VNi2Si3 (R3m)

The starting structure is that of NiSi2 (Fm-3m), with 1/4 of the Si replaced by V in one ordered arrangement.

How was it computed?
Structure relaxed by r2SCAN in the program VASP. Also run on that structure: the hybrid HSE06 (VASP) and RPA@r2SCAN (VASP). Relaxed separately: PBEsol (VASP).

Computing times, on virtual CPUs of a shared Intel Xeon server
Method | k-points | One run
r2SCAN (VASP) | 12×12×12 | not given
r2SCAN (GPAW) | 12×12×12 | 15 min on 8 CPUs
PBEsol (VASP) | 12×12×12 | not given
HSE06 (VASP) | 10×10×10 | not given
RPA@r2SCAN (VASP) | n/a | not given
One run is the wall time to compute the 6-atom cell from scratch, at fixed geometry with those k-points, plus any analysis of its bands, orbitals and charges, which differs between methods. HSE06 (VASP) takes its exact exchange from every second k-point along each axis. The RPA's time for a cell covers about twenty starts of its program, on the primitive cell and several k-meshes, which count as one run.

The properties listed below are for a state with no moment on Ni. The RPA's numerical error is about 5 meV per atom in a crystal with a clear gap and 15 in one without, or at times three times that, so it doesn't resolve smaller differences. Its formation energies count from magnetic elements whose own energies can be 0.1 to 0.2 eV per atom off. HSE06 tends to make a metal's bands too wide and its moments too large, so a GGA is often nearer to measurement. The density of states is a broadened average over interpolated bands, and can be 20% or more from the value at the Fermi level itself.

Where are the atoms?
{"space_group": "R3m (No. 160, hexagonal axes)", "abc_angstrom": [3.765, 3.765, 19.327], "angles": [90, 90, 120], "sites": [["Si", "3a", 0, 0, 0.8783], ["Si", "3a", 0, 0, 0.1231], ["Si", "3a", 0, 0, 0.375], ["V", "3a", 0, 0, 0.6241], ["Ni", "3a", 0, 0, 0.0029], ["Ni", "3a", 0, 0, 0.4967]]}

What does the calculation predict?
Method | Formation energy (eV/atom) | Volume per atom (Å³) | Density of states at E_F (states/eV per atom)
r2SCAN | −0.359 | 13.18 | 0.55
HSE06 | n/a | n/a | 0.32
PBEsol | −0.423 | 13.11 | 0.58
RPA@r2SCAN | −0.267 | n/a | n/a

It has no band gap in r2SCAN, and the states at the Fermi level are mainly V d and Ni d. It has none in HSE06 either.

What is known of its stability?
At 0 K, the machine-learned potential PET-OMat-S finds no imaginary vibration in a supercell of 48 atoms.